Orthorhombic Fe4S3F5 from first principles

This crystal was derived from Fe4O3F5 (Cmcm) by replacing O by S.

PBEsol: plane-wave DFT, gave the structure
r2SCAN: meta-GGA DFT, at the PBEsol geometry

Computing times, on virtual CPUs of a shared Intel Xeon (Granite Rapids) server
Method | k-points | One run
PBEsol | 7×7×3 | 94 s on 16 CPUs
r2SCAN | 7×7×3 | 3.1 min on 8 CPUs
HSE06 | 4×4×2 | 12 min on 16 CPUs
One run is the wall time to compute the 24-atom cell from scratch, at fixed geometry with those k-points, plus any analysis of its bands, orbitals and charges, which differs between methods.

A machine-learned potential finds that this structure, once disturbed, distorts and gains at least 110 meV per atom. The density of states is a broadened average over interpolated bands, and can be 20% or more from the value at the Fermi level itself. The formation energy's elemental references include the S8 molecule. Bulk Fe4S3F5 was computed with parallel spins. At its relaxed geometry under PBEsol, the lower of two antiparallel starts ends about 80 meV per magnetic atom lower, so the moment, gap and stability given are not the ground state's.

Formation energy (eV/atom): PBEsol gives −1.143
Spin moment per atom (μB): PBEsol gives 1.24, r2SCAN gives 1.25
Volume per atom (Å³): PBEsol gives 14.13
Density of states within 0.4 eV of E_F (states/eV per atom): PBEsol gives 0.74, r2SCAN gives 0.35

It has no band gap in PBEsol, and the states at the Fermi level are mainly Fe d. The machine-learned potential PET-OMat-S has no result, as it relaxes the crystal to another structure.

Orthorhombic, Cmcm (No. 63), with a = 7.143 Å, b = 7.543 Å, c = 12.588 Å
S 8f (0, 0.686, 0.0030), 4c (0, 0.712, 1/4)
F 16h (0.177, 0.012, 0.1278), 4c (0, 0.305, 1/4)
Fe 4a (0, 0, 0), 4c (0, 0.016, 1/4), 8f (0, 0.497, 0.1364)